Tetragonal TiBiAl2O6 from first principles

TiBiAl2O6 was derived from LaYAl2O6 (P4/mmm; itself made from LaAlO3 by substitution) by replacing Y by Bi, then replacing La by Ti.

The geometry is from LDA (VASP, 520 eV cutoff) under symmetry constraints. Values from the machine-learned potential MACE-MPA-0 follow a separate relaxation.

Computing times, on virtual CPUs of a shared Intel Xeon (Granite Rapids) server
Method | k-points | One run
LDA (VASP) | 9×9×5 | not given
HSE06 (our DFT code) | 5×5×3 | 2 min on 2 CPUs
MACE-MPA-0 | n/a | under 1 s on 1 CPU
One run is the wall time to compute the 10-atom cell from scratch, at fixed geometry with those k-points, plus any analysis of its bands, orbitals and charges, which differs between methods.

A machine-learned potential finds that this structure, once disturbed, distorts and gains at least 242 meV per atom. The density of states is a broadened average over interpolated bands, and can be 20% or more from the value at the Fermi level itself. LDA often misses the gap of magnetic compounds like this one. Bulk TiBiAl2O6 was computed with parallel spins. At its relaxed geometry under LDA, the lower of two antiparallel starts ends within 15 meV per magnetic atom, so the true order is left open.

The crystal is tetragonal (P4/mmm). Its primitive cell in POSCAR format:
TiBiAl2O6
1.0
3.6523 0 0
0 3.6523 0
0 0 7.2677
O Al Bi Ti
6 2 1 1
Direct
0.5 0 0.7356
0 0.5 0.7356
0 0 0
0.5 0 0.2644
0 0.5 0.2644
0 0 0.5
0 0 0.7416
0 0 0.2584
0.5 0.5 0
0.5 0.5 0.5

At 0 K, LDA in our DFT code finds it unstable against strain.

Formation energy (eV/atom): LDA gives −2.543, MACE-MPA-0 gives −2.270
Spin moment per atom (μB): LDA gives 0.10
Volume per atom (Å³): LDA gives 9.69, MACE-MPA-0 gives 10.43
Density of states at E_F (states/eV per atom): LDA gives 0.35
Highest phonon at Γ (cm⁻¹): MACE-MPA-0 gives 854

It has no band gap in LDA, and the states at the Fermi level are mainly Ti d.